Relaxed structures: Cd2HgS2Se

Hydrostatic pressure was applied to Cd2HgS2Se. The atoms and the lattice relaxed at each pressure.

Cd2HgS2Se (P3m1), at 0.5 GPa, relaxed in PBE (VASP):
{"group": "P3m1", "cell": {"a": 4.262, "c": 20.866}, "sites": [["Cd", "1b", "1/3", "2/3", 0.5003], ["Cd", "1b", "1/3", "2/3", 0.8364], ["Cd", "1c", "2/3", "1/3", 0.3257], ["Cd", "1c", "2/3", "1/3", 0.6754], ["Hg", "1b", "1/3", "2/3", 0.1629], ["Hg", "1c", "2/3", "1/3", 0.9984], ["S", "1b", "1/3", "2/3", 0.0384], ["S", "1b", "1/3", "2/3", 0.7131], ["S", "1c", "2/3", "1/3", 0.2026], ["S", "1c", "2/3", "1/3", 0.8738], ["Se", "1b", "1/3", "2/3", 0.3722], ["Se", "1c", "2/3", "1/3", 0.5469]]}

Cd2HgS2Se (P3m1), at 1 GPa, relaxed in PBE (VASP):
{"group": "P3m1", "cell": {"a": 4.249, "c": 20.802}, "sites": [["Cd", "1b", "1/3", "2/3", 0.5003], ["Cd", "1b", "1/3", "2/3", 0.8364], ["Cd", "1c", "2/3", "1/3", 0.3256], ["Cd", "1c", "2/3", "1/3", 0.6754], ["Hg", "1b", "1/3", "2/3", 0.1629], ["Hg", "1c", "2/3", "1/3", 0.9984], ["S", "1b", "1/3", "2/3", 0.0384], ["S", "1b", "1/3", "2/3", 0.7131], ["S", "1c", "2/3", "1/3", 0.2025], ["S", "1c", "2/3", "1/3", 0.8738], ["Se", "1b", "1/3", "2/3", 0.3722], ["Se", "1c", "2/3", "1/3", 0.5469]]}

Cd2HgS2Se (P3m1), at 1.5 GPa, relaxed in PBE (VASP):
{"group": "P3m1", "cell": {"a": 4.236, "c": 20.741}, "sites": [["Cd", "1b", "1/3", "2/3", 0.5003], ["Cd", "1b", "1/3", "2/3", 0.8364], ["Cd", "1c", "2/3", "1/3", 0.3255], ["Cd", "1c", "2/3", "1/3", 0.6755], ["Hg", "1b", "1/3", "2/3", 0.1628], ["Hg", "1c", "2/3", "1/3", 0.9984], ["S", "1b", "1/3", "2/3", 0.0383], ["S", "1b", "1/3", "2/3", 0.7131], ["S", "1c", "2/3", "1/3", 0.2025], ["S", "1c", "2/3", "1/3", 0.8738], ["Se", "1b", "1/3", "2/3", 0.3722], ["Se", "1c", "2/3", "1/3", 0.547]]}

Cd2HgS2Se (P3m1), at 2 GPa, relaxed in PBE (VASP):
{"group": "P3m1", "cell": {"a": 4.223, "c": 20.683}, "sites": [["Cd", "1b", "1/3", "2/3", 0.5003], ["Cd", "1b", "1/3", "2/3", 0.8365], ["Cd", "1c", "2/3", "1/3", 0.3254], ["Cd", "1c", "2/3", "1/3", 0.6756], ["Hg", "1b", "1/3", "2/3", 0.1628], ["Hg", "1c", "2/3", "1/3", 0.9984], ["S", "1b", "1/3", "2/3", 0.0383], ["S", "1b", "1/3", "2/3", 0.7131], ["S", "1c", "2/3", "1/3", 0.2024], ["S", "1c", "2/3", "1/3", 0.8738], ["Se", "1b", "1/3", "2/3", 0.3723], ["Se", "1c", "2/3", "1/3", 0.5471]]}
